Crystal record: Nb2TiTa2C5 (R3m)

This crystal was modelled from Cr2TiTa2C5 (R3m; itself made from TaC by substitution) by replacing Cr by Nb.

PBEsol: plane-wave DFT (VASP), gave the structure
SevenNet-l3i5: machine-learned potential, relaxed for itself
r2SCAN: meta-GGA DFT (VASP), relaxed for itself

Computing times, on virtual CPUs of a shared Intel Xeon server
Method | k-points | One run
PBEsol (VASP) | 12×12×12 | 3.4 min on 6 CPUs
r2SCAN (VASP) | 12×12×12 | 1.9 min on 16 CPUs
rMS-RPBEl (VASP) | 12×12×12 | 2 min on 16 CPUs
SevenNet-l3i5 | n/a | under 1 s on 1 CPU
One run is the wall time to compute the 10-atom cell from scratch, at fixed geometry with those k-points, plus any analysis of its bands, orbitals and charges, which differs between methods.

In a related crystal, the density of states at E_F still moved on a denser k-mesh. The formation energy's elemental references include diamond-cubic C. The density of states is a broadened average over interpolated bands, and can be 20% or more from the value at the Fermi level itself.

data_Nb2TiTa2C5
_symmetry_space_group_name_H-M 'R3m'
_symmetry_Int_Tables_number 160
_cell_length_a 3.128
_cell_length_b 3.128
_cell_length_c 38.202
_cell_angle_alpha 90
_cell_angle_beta 90
_cell_angle_gamma 120
loop_
_atom_site_label
_atom_site_fract_x
_atom_site_fract_y
_atom_site_fract_z
C1 0 0 0.699
C2 0 0 0.0988
C3 0 0 0.5004
C4 0 0 0.9004
C5 0 0 0.3014
Ti1 0 0 0.9997
Nb1 0 0 0.7996
Nb2 0 0 0.6014
Ta1 0 0 0.3988
Ta2 0 0 0.2003

At 0 K, SevenNet-l3i5 finds no imaginary vibration in a supercell of 40 atoms.

Formation energy (eV/atom): PBEsol gives −0.727, SevenNet-l3i5 gives −0.663, r2SCAN gives −0.799
Volume per atom (Å³): PBEsol gives 10.79, SevenNet-l3i5 gives 11.12, r2SCAN gives 11.01
Bulk modulus (GPa): SevenNet-l3i5 gives 290
Density of states at E_F (states/eV per atom): PBEsol gives 0.31, r2SCAN gives 0.30

It has no band gap in PBEsol, and the states at the Fermi level are mainly Nb d, Ta d and C p.